Relaxed structures: LaAl4

One point defect at a time was put into LaAl4: Al vacancy (5-fold site); Al vacancy (4-fold site); B interstitial. The perfect cell has 25 atoms. Its lattice was held, and the atoms relaxed.

LaAl4 (I4/mmm), relaxed in r2SCAN (our DFT code):
{"group": "I4/mmm", "cell": {"a": 4.352, "c": 11.198}, "sites": [["Al", "4d", 0, 0.5, 0.25], ["Al", "4e", 0, 0, 0.3852], ["La", "2a", 0, 0, 0]]}

LaAl4 (I4/mmm), relaxed in BEEF-vdW (VASP):
{"group": "I4/mmm", "cell": {"a": 4.347, "c": 11.24}, "sites": [["Al", "4d", 0, 0.5, 0.25], ["Al", "4e", 0, 0, 0.3858], ["La", "2a", 0, 0, 0]]}

LaAl4 (I4/mmm), relaxed in r2SCAN+rVV10 (our DFT code):
{"group": "I4/mmm", "cell": {"a": 4.339, "c": 11.19}, "sites": [["Al", "4d", 0, 0.5, 0.25], ["Al", "4e", 0, 0, 0.3854], ["La", "2a", 0, 0, 0]]}

A neutral Al vacancy (5-fold site) in LaAl4 (I4/mmm), 25-atom cell, relaxed in r2SCAN (our DFT code):
{"group": "I4", "cell": {"a": 9.731, "c": 11.198}, "sites": [["Al", "2a", 0, 0, 0.2012], ["Al", "4b", 0, 0.5, 0.042], ["Al", "8c", 0.0919, 0.1844, 0.5313], ["Al", "8c", 0.0946, 0.1949, 0.0454], ["Al", "8c", 0.1003, 0.7043, 0.6743], ["Al", "8c", 0.106, 0.6994, 0.908], ["La", "2a", 0, 0, 0.7936], ["La", "8c", 0.1014, 0.6956, 0.2897]]}

A neutral Al vacancy (5-fold site) in LaAl4 (I4/mmm), 25-atom cell, relaxed in PBEsol (our DFT code):
{"group": "I4", "cell": {"a": 9.606, "c": 11.246}, "sites": [["Al", "2a", 0, 0, 0.2157], ["Al", "4b", 0, 0.5, 0.0412], ["Al", "8c", 0.0915, 0.184, 0.5269], ["Al", "8c", 0.0938, 0.192, 0.0489], ["Al", "8c", 0.1003, 0.7061, 0.6745], ["Al", "8c", 0.1045, 0.702, 0.9059], ["La", "2a", 0, 0, 0.7917], ["La", "8c", 0.1008, 0.694, 0.2898]]}

A neutral Al vacancy (5-fold site) in LaAl4 (I4/mmm), 25-atom cell, relaxed in BEEF-vdW (VASP):
{"group": "I4", "cell": {"a": 9.72, "c": 11.24}, "sites": [["Al", "2a", 0, 0, 0.21], ["Al", "4b", 0, 0.5, 0.0417], ["Al", "8c", 0.0911, 0.1834, 0.5282], ["Al", "8c", 0.0939, 0.1931, 0.0475], ["Al", "8c", 0.1005, 0.7055, 0.6739], ["Al", "8c", 0.1054, 0.7007, 0.9074], ["La", "2a", 0, 0, 0.7933], ["La", "8c", 0.1015, 0.6946, 0.2898]]}

A neutral Al vacancy (5-fold site) in LaAl4 (I4/mmm), 25-atom cell, relaxed in r2SCAN+rVV10 (our DFT code):
{"group": "I4", "cell": {"a": 9.702, "c": 11.19}, "sites": [["Al", "2a", 0, 0, 0.2034], ["Al", "4b", 0, 0.5, 0.0419], ["Al", "8c", 0.0919, 0.1844, 0.5307], ["Al", "8c", 0.0945, 0.1945, 0.0459], ["Al", "8c", 0.1003, 0.7046, 0.6743], ["Al", "8c", 0.1058, 0.6998, 0.9077], ["La", "2a", 0, 0, 0.7932], ["La", "8c", 0.1013, 0.6954, 0.2897]]}

A neutral Al vacancy (4-fold site) in LaAl4 (I4/mmm), 25-atom cell, relaxed in r2SCAN (our DFT code):
{"group": "I-4", "cell": {"a": 9.731, "c": 11.198}, "sites": [["Al", "2b", 0, 0, 0.5], ["Al", "4f", 0, 0.5, 0.133], ["Al", "8g", 0.0817, 0.161, 0.8858], ["Al", "8g", 0.0953, 0.1961, 0.6466], ["Al", "8g", 0.1063, 0.6912, 0.9951], ["Al", "8g", 0.1069, 0.7018, 0.504], ["La", "2d", 0, 0.5, 0.75], ["La", "8g", 0.1062, 0.2071, 0.2523]]}

A neutral Al vacancy (4-fold site) in LaAl4 (I4/mmm), 25-atom cell, relaxed in PBEsol (our DFT code):
{"group": "I-4", "cell": {"a": 9.606, "c": 11.246}, "sites": [["Al", "2b", 0, 0, 0.5], ["Al", "4f", 0, 0.5, 0.1333], ["Al", "8g", 0.0749, 0.1444, 0.8965], ["Al", "8g", 0.0929, 0.1928, 0.6549], ["Al", "8g", 0.1085, 0.7046, 0.5046], ["Al", "8g", 0.1099, 0.6862, 0.9911], ["La", "2d", 0, 0.5, 0.75], ["La", "8g", 0.1085, 0.2099, 0.2532]]}

A neutral Al vacancy (4-fold site) in LaAl4 (I4/mmm), 25-atom cell, relaxed in BEEF-vdW (VASP):
{"group": "I-4", "cell": {"a": 9.72, "c": 11.24}, "sites": [["Al", "2b", 0, 0, 0.5], ["Al", "4f", 0, 0.5, 0.1321], ["Al", "8g", 0.0753, 0.1463, 0.8957], ["Al", "8g", 0.0931, 0.1937, 0.6522], ["Al", "8g", 0.1086, 0.704, 0.5043], ["Al", "8g", 0.1091, 0.6879, 0.9922], ["La", "2d", 0, 0.5, 0.75], ["La", "8g", 0.1081, 0.2095, 0.2533]]}

A neutral Al vacancy (4-fold site) in LaAl4 (I4/mmm), 25-atom cell, relaxed in r2SCAN+rVV10 (our DFT code):
{"group": "I-4", "cell": {"a": 9.702, "c": 11.19}, "sites": [["Al", "2b", 0, 0, 0.5], ["Al", "4f", 0, 0.5, 0.1323], ["Al", "8g", 0.0767, 0.1504, 0.8947], ["Al", "8g", 0.0934, 0.1942, 0.6512], ["Al", "8g", 0.1075, 0.7041, 0.5039], ["Al", "8g", 0.1092, 0.6878, 0.9931], ["La", "2d", 0, 0.5, 0.75], ["La", "8g", 0.1073, 0.2087, 0.2524]]}

A neutral B interstitial in LaAl4 (I4/mmm), 25-atom cell, relaxed in r2SCAN (our DFT code):
26
Lattice="6.5277 -2.1759 5.599 6.5277 -2.1759 -5.599 2.1759 6.5277 5.599" pbc="T T T"
Al 6.502 -0.07 -2.92
Al 8.588 -2.182 -2.841
La 8.704 0 -0.127
La 4.335 0.028 0.065
Al 10.85 -2.124 1.121
Al 6.558 2.124 1.121
Al 6.565 -2.167 1.265
Al 2.176 2.176 1.258
Al 10.842 2.167 1.265
Al 6.528 4.352 2.378
Al 8.725 -2.156 2.731
Al 6.588 0.017 2.742
Al 10.82 -0.017 2.742
Al 4.378 2.246 2.679
Al 8.682 2.156 2.731
Al 13.074 -0.051 4.159
Al 4.333 0.051 4.159
Al 8.704 0 4.289
Al 8.592 4.344 4.292
Al 4.463 4.359 4.292
B 6.528 4.352 4.416
La 10.869 2.201 5.518
La 6.544 2.148 5.664
Al 6.528 4.352 8.346
Al 8.82 2.182 8.357
La 8.714 4.327 11.117

A neutral B interstitial in LaAl4 (I4/mmm), 25-atom cell, relaxed in PBEsol (our DFT code):
26
Lattice="6.4439 -2.1482 5.6232 6.4439 -2.1482 -5.6232 2.148 6.4446 5.6232" pbc="T T T"
Al 8.506 -2.154 -2.858
Al 6.414 -0.046 -2.928
La 8.592 0 -0.121
La 4.283 0.04 0.043
Al 10.705 -2.083 1.123
Al 6.479 2.083 1.123
Al 6.474 -2.141 1.238
Al 2.148 2.148 1.245
Al 10.71 2.141 1.238
Al 6.444 4.296 2.383
Al 8.608 -2.129 2.747
Al 8.576 2.129 2.747
Al 4.326 2.194 2.696
Al 6.493 0.008 2.761
Al 10.69 -0.008 2.761
Al 4.281 0.039 4.213
Al 12.903 -0.039 4.213
Al 8.592 0 4.327
Al 4.376 4.298 4.318
Al 8.512 4.295 4.318
B 6.444 4.296 4.428
La 10.734 2.167 5.55
La 6.456 2.109 5.667
Al 8.678 2.154 8.388
Al 6.444 4.296 8.375
La 8.598 4.277 11.173

A neutral B interstitial in LaAl4 (I4/mmm), 25-atom cell, relaxed in BEEF-vdW (VASP):
26
Lattice="6.5207 -2.1736 5.6201 6.5207 -2.1736 -5.6201 2.1736 6.5207 5.6201" pbc="T T T"
Al 8.587 -2.179 -2.852
Al 6.486 -0.067 -2.925
La 8.694 0 -0.125
La 4.333 0.034 0.056
Al 10.835 -2.116 1.121
Al 6.553 2.116 1.121
Al 6.561 -2.164 1.264
Al 2.174 2.174 1.261
Al 10.827 2.164 1.264
Al 6.521 4.347 2.372
Al 8.722 -2.158 2.749
Al 4.381 2.24 2.695
Al 8.666 2.158 2.749
Al 6.578 0.02 2.756
Al 10.811 -0.02 2.756
Al 4.33 0.047 4.184
Al 13.059 -0.047 4.184
Al 8.694 0 4.315
Al 8.597 4.341 4.319
Al 4.444 4.353 4.319
B 6.521 4.347 4.42
La 10.859 2.194 5.535
La 6.535 2.14 5.676
Al 8.802 2.179 8.388
Al 6.521 4.347 8.371
La 8.703 4.327 11.155

A neutral B interstitial in LaAl4 (I4/mmm), 25-atom cell, relaxed in r2SCAN+rVV10 (our DFT code):
26
Lattice="6.5084 -2.1695 5.595 6.5084 -2.1695 -5.595 2.1695 6.5084 5.595" pbc="T T T"
Al 6.48 -0.068 -2.918
Al 8.566 -2.176 -2.84
La 8.678 0 -0.126
La 4.322 0.031 0.064
Al 10.816 -2.117 1.118
Al 6.54 2.117 1.118
Al 6.545 -2.16 1.26
Al 2.169 2.169 1.256
Al 10.811 2.16 1.26
Al 6.508 4.339 2.376
Al 8.699 -2.15 2.73
Al 6.568 0.018 2.74
Al 10.787 -0.018 2.74
Al 8.657 2.15 2.73
Al 4.367 2.238 2.677
Al 13.034 -0.051 4.16
Al 4.322 0.051 4.16
Al 8.678 0 4.289
Al 4.445 4.346 4.29
Al 8.572 4.332 4.29
B 6.508 4.339 4.414
La 10.838 2.194 5.515
La 6.525 2.139 5.659
Al 8.79 2.176 8.35
Al 6.508 4.339 8.34
La 8.688 4.315 11.11
